Ir2GeB2 (I4/mmm)

This crystal was derived from Ir2GaB2 (I4/mmm) by replacing Ga by Ge.

How was it computed?
The geometry is from r2SCAN (VASP, 520 eV cutoff) under symmetry constraints. Single-point runs followed with the hybrid HSE06 (VASP) and RPA@r2SCAN (VASP). Values from the machine-learned potential PET-OMAD-S follow a separate relaxation.

Computing times, on virtual CPUs of a shared AMD EPYC server
Method | k-points | One run
r2SCAN (VASP) | 12×12×12 | 4.5 min on 1 CPU
SCAN (VASP) | 12×12×12 | 3.9 min on 1 CPU
OFR2 (VASP) | 12×12×12 | 2.3 min on 1 CPU
HSE06 (VASP) | 10×10×10 | 28 min on 16 CPUs
RPA@r2SCAN (VASP) | n/a | 55 min on 16 CPUs
PET-OMAD-S | n/a | under 1 s on 1 CPU
One run is the wall time to compute the 5-atom cell from scratch, at fixed geometry with those k-points, plus any analysis of its bands, orbitals and charges, which differs between methods. HSE06 (VASP) takes its exact exchange from every second k-point along each axis. The RPA's time for a cell covers about twenty starts of its program, on the primitive cell and several k-meshes, which count as one run.

The RPA's numerical error is about 5 meV per atom in a crystal with a clear gap and 15 in one without, or at times three times that, so it doesn't resolve smaller differences. HSE06 tends to make a metal's bands too wide and its moments too large, so a GGA is often nearer to measurement. The density of states is a broadened average over interpolated bands, and can be 20% or more from the value at the Fermi level itself.

Where are the atoms?
The crystal is tetragonal (I4/mmm). Its primitive cell in JSON:
{"lattice_angstrom": [[0.0, -3.1562, 0.0], [-3.1562, 0.0, 0.0], [1.5781, -1.5781, -5.8743]], "species": ["B", "B", "Ge", "Ir", "Ir"], "fractional": [[0.75, 0.75, 0.5], [0.25, 0.25, 0.5], [0.0, 0.0, 0.0], [0.3769, 0.6231, 0.2462], [0.6231, 0.3769, 0.7538]]}

What is known of its stability?
At 0 K, PET-OMAD-S finds it unstable against strain.

What does the calculation predict?
Method | Formation energy (eV/atom) | Volume per atom (Å³) | Density of states at E_F (states/eV per atom)
r2SCAN | −0.114 | 11.70 | 0.33
HSE06 | n/a | n/a | 0.26
RPA@r2SCAN | −0.074 | n/a | n/a
PET-OMAD-S | −0.151 | 11.51 | n/a

It has no band gap in r2SCAN, and the states at the Fermi level are mainly Ir d. It has none in HSE06 either.